Relaxed structures: V2O5

In V2O5, one V atom in 8 was replaced by Ag, Pb or Bi. All runs used one cell of 28 atoms, in which the atoms and the lattice relaxed.

V2O5 (C2/c), relaxed in r2SCAN+SOC:
{"group": "C2/c", "cell": {"a": 11.847, "b": 4.647, "c": 5.343, "beta": 103.83}, "sites": [["O", "4e", 0, 0.1147, 0.75], ["O", "8f", 0.1094, 0.4377, 0.4821], ["O", "8f", 0.2039, 0.068, 0.1326], ["V", "8f", 0.1413, 0.2389, 0.7401]]}

Ag substituting for V in V2O5 (C2/c), 1 in 8, relaxed in r2SCAN:
28
Lattice="6.0005 2.3197 0.0381 -1.2518 4.6844 5.1528 -1.2279 -4.656 5.1331" pbc="T T T"
O 2.281 0.348 0.781
O 5.647 1.826 1.297
V 3.976 1.265 1.358
O 3.13 2.659 1.912
O 0.732 2.05 2.473
O 4.04 0.27 2.688
O 1.623 -0.332 3.254
V 0.767 1.104 3.812
V 3.477 -1.163 3.865
O -0.916 0.57 3.855
V 3.354 3.444 3.93
O 2.496 2.002 4.473
O 0.103 2.658 5.041
O 0.036 -1.951 5.05
O 3.488 -0.26 5.216
O 3.394 4.361 5.26
O 1.083 0.362 5.847
O -1.509 -0.486 6.415
V 0.088 -1.023 6.496
V 2.67 1.223 6.473
V 0.002 3.386 6.506
O 1.884 2.644 7.063
O -0.565 2.031 7.432
O 2.819 0.309 7.803
O 0.474 -0.417 8.345
O 3.772 2.777 8.968
Ag -0.403 1.205 9.241
O 1.35 2.011 9.682

Ag substituting for V in V2O5 (C2/c), 1 in 8, relaxed in PBEsol:
28
Lattice="5.9914 2.3175 0.0451 -1.2408 4.6723 5.1271 -1.219 -4.6538 5.1158" pbc="T T T"
O 2.27 0.342 0.795
V 3.977 1.257 1.346
O 5.639 1.817 1.306
O 3.11 2.659 1.907
O 0.741 2.051 2.468
O 4.037 0.254 2.676
O 1.632 -0.337 3.243
V 3.472 -1.171 3.846
O -0.912 0.575 3.843
V 0.782 1.108 3.811
V 3.363 3.44 3.903
O 2.598 -2.666 4.524
O 2.492 1.994 4.458
O 0.043 -1.957 5.035
O 0.124 2.637 5.023
O 3.48 -0.242 5.195
O 3.382 4.377 5.234
O 1.092 0.358 5.823
O -1.503 -0.495 6.394
V 2.7 1.218 6.441
V 0.114 -1.027 6.473
V 0.031 3.383 6.49
O 1.887 2.637 7.04
O -0.554 2.023 7.406
O 2.818 0.283 7.771
O 0.482 -0.432 8.313
O 3.778 2.757 8.939
Ag -0.39 1.188 9.203

Ag substituting for V in V2O5 (C2/c), 1 in 8, relaxed in r2SCAN+SOC:
28
Lattice="6 2.3198 0.0374 -1.2523 4.6844 5.1526 -1.2283 -4.6561 5.133" pbc="T T T"
O 2.281 0.348 0.781
O 5.646 1.827 1.296
V 3.975 1.265 1.358
O 3.129 2.66 1.911
O 0.732 2.049 2.472
O 4.039 0.272 2.689
O 1.623 -0.332 3.254
V 0.766 1.103 3.811
V 3.477 -1.163 3.864
O -0.917 0.57 3.855
V 3.354 3.444 3.931
O 2.495 2.002 4.472
O 0.036 -1.951 5.049
O 0.102 2.658 5.04
O 3.486 -0.262 5.217
O 3.393 4.36 5.261
O 1.082 0.361 5.846
O -1.509 -0.486 6.414
V 0.088 -1.024 6.495
V 2.669 1.222 6.472
V 0.003 3.385 6.505
O 1.882 2.645 7.063
O -0.566 2.031 7.432
O 2.818 0.31 7.803
O 0.472 -0.416 8.344
O 3.772 2.779 8.966
Ag -0.403 1.205 9.241
O 1.348 2.01 9.681

Pb substituting for V in V2O5 (C2/c), 1 in 8, relaxed in r2SCAN:
28
Lattice="6.0835 2.2916 0.0689 -1.2951 4.7618 5.3422 -1.2063 -4.6303 5.2448" pbc="T T T"
O 5.774 1.77 1.316
V 4.067 1.213 1.418
O 3.276 2.561 2.04
O 0.758 2.121 2.627
O 4.147 0.195 2.731
O 1.674 -0.247 3.41
V 3.45 -1.12 4.032
O -0.902 0.621 3.977
V 0.755 1.148 3.971
V 3.409 3.49 4.033
O 2.551 2.086 4.646
O 2.579 -2.535 4.726
O 0.133 2.708 5.19
O 3.554 -0.162 5.343
O 3.446 4.461 5.328
O 0.042 -1.915 5.356
O 1.112 0.401 6.003
O 1.093 4.993 6.198
V 2.701 1.268 6.648
V 0.034 -0.961 6.693
O -1.542 -0.367 6.662
V -0.002 3.461 6.654
O 1.888 2.632 7.282
O -0.548 2.204 7.665
O 2.906 0.305 7.946
O 0.626 -0.394 8.502
O 3.654 2.813 9.3
Pb -0.485 1.174 9.484

Pb substituting for V in V2O5 (C2/c), 1 in 8, relaxed in PBEsol:
28
Lattice="6.0735 2.2894 0.0772 -1.2813 4.7462 5.3229 -1.1972 -4.6254 5.234" pbc="T T T"
O 5.768 1.765 1.325
V 4.072 1.216 1.407
O 3.261 2.562 2.043
O 0.769 2.127 2.629
O 4.147 0.179 2.715
O 1.682 -0.251 3.399
V 3.444 -1.118 4.012
O -0.896 0.627 3.969
V 0.771 1.15 3.973
V 3.421 3.483 4.017
O 2.548 2.081 4.639
O 2.576 -2.523 4.736
O 0.158 2.683 5.185
O 0.039 -1.926 5.346
O 3.551 -0.137 5.318
O 3.44 4.477 5.307
O 1.122 0.393 5.987
O 1.107 4.971 6.197
O -1.534 -0.378 6.649
V 2.723 1.26 6.624
V 0.056 -0.963 6.682
V 0.026 3.445 6.651
O 1.888 2.62 7.272
O -0.545 2.193 7.655
O 2.911 0.278 7.919
O 0.643 -0.405 8.476
O 3.654 2.782 9.279
Pb -0.472 1.15 9.468

Pb substituting for V in V2O5 (C2/c), 1 in 8, relaxed in r2SCAN+SOC:
28
Lattice="6.0818 2.2917 0.0679 -1.2953 4.7615 5.3412 -1.2069 -4.63 5.2436" pbc="T T T"
O 5.772 1.771 1.315
V 4.064 1.214 1.417
O 3.273 2.562 2.038
O 0.757 2.121 2.626
O 4.145 0.197 2.73
O 1.673 -0.247 3.408
V 3.448 -1.12 4.031
O -0.902 0.62 3.976
V 0.754 1.148 3.97
V 3.407 3.49 4.033
O 2.55 2.086 4.645
O 2.577 -2.536 4.723
O 0.131 2.707 5.189
O 3.552 -0.164 5.342
O 3.445 4.46 5.329
O 0.042 -1.915 5.353
O 1.111 0.401 6.002
O 1.092 4.994 6.194
V 2.701 1.268 6.647
V 0.034 -0.961 6.69
O -1.542 -0.367 6.66
V -0.004 3.461 6.652
O 1.887 2.633 7.28
O -0.55 2.204 7.665
O 2.904 0.306 7.946
O 0.623 -0.394 8.501
O 3.654 2.814 9.298
Pb -0.486 1.173 9.479

Bi substituting for V in V2O5 (C2/c), 1 in 8, relaxed in r2SCAN:
28
Lattice="6.0352 2.3122 0.048 -1.2919 4.7756 5.2931 -1.2236 -4.6477 5.1946" pbc="T T T"
O 2.332 0.289 0.807
O 5.728 1.803 1.308
V 4.029 1.273 1.406
O 3.23 2.635 1.986
O 0.761 2.079 2.556
O 4.089 0.257 2.724
O 1.656 -0.302 3.367
V 0.773 1.139 3.906
V 3.39 -1.089 3.964
O -0.896 0.625 3.95
V 3.38 3.484 4.018
O 2.577 -2.605 4.625
O 2.519 2.057 4.582
O 0.105 2.754 5.125
O 0.04 -1.905 5.217
O 3.487 -0.218 5.313
O 3.405 4.429 5.322
O 1.066 0.418 5.962
V 0.035 -0.976 6.606
O -1.541 -0.412 6.583
V 2.631 1.288 6.604
V 0.001 3.479 6.583
O 1.851 2.688 7.199
O -0.597 2.165 7.57
O 2.826 0.355 7.919
O 0.522 -0.389 8.455
O 3.653 2.851 9.181
Bi -0.486 1.214 9.368

Bi substituting for V in V2O5 (C2/c), 1 in 8, relaxed in PBEsol:
28
Lattice="6.0243 2.3106 0.0554 -1.2796 4.7638 5.2736 -1.2147 -4.6452 5.1829" pbc="T T T"
O 2.328 0.285 0.828
O 5.72 1.796 1.316
V 4.031 1.274 1.394
O 3.212 2.638 1.985
O 0.773 2.081 2.553
O 4.085 0.243 2.712
O 1.66 -0.308 3.359
V 3.383 -1.085 3.947
O -0.89 0.633 3.945
V 0.789 1.145 3.909
V 3.389 3.481 4.002
O 2.577 -2.597 4.632
O 2.517 2.052 4.574
O 0.132 2.735 5.11
O 0.038 -1.909 5.202
O 3.48 -0.194 5.295
O 3.394 4.447 5.304
O 1.075 0.411 5.946
V 0.061 -0.978 6.593
O -1.533 -0.423 6.572
V 2.658 1.281 6.582
V 0.029 3.468 6.572
O 1.851 2.677 7.185
O -0.595 2.156 7.544
O 2.826 0.33 7.896
O 0.537 -0.406 8.429
O 3.648 2.82 9.162
Bi -0.476 1.197 9.345

Bi substituting for V in V2O5 (C2/c), 1 in 8, relaxed in r2SCAN+SOC:
28
Lattice="6.0332 2.3123 0.0473 -1.2925 4.7768 5.294 -1.2241 -4.647 5.1938" pbc="T T T"
O 2.331 0.29 0.806
O 5.726 1.803 1.307
V 4.027 1.274 1.406
O 3.227 2.636 1.986
O 0.76 2.079 2.556
O 4.087 0.259 2.724
O 1.656 -0.302 3.367
V 0.773 1.14 3.906
V 3.388 -1.088 3.964
O -0.896 0.626 3.951
V 3.378 3.485 4.019
O 2.575 -2.604 4.624
O 2.517 2.058 4.583
O 0.103 2.755 5.125
O 0.038 -1.904 5.215
O 3.486 -0.219 5.313
O 3.404 4.43 5.324
O 1.065 0.419 5.961
V 0.035 -0.975 6.603
O -1.542 -0.411 6.582
V 2.631 1.29 6.605
V 0 3.48 6.583
O 1.849 2.69 7.199
O -0.6 2.166 7.57
O 2.824 0.357 7.919
O 0.52 -0.388 8.456
O 3.652 2.852 9.181
Bi -0.487 1.215 9.366
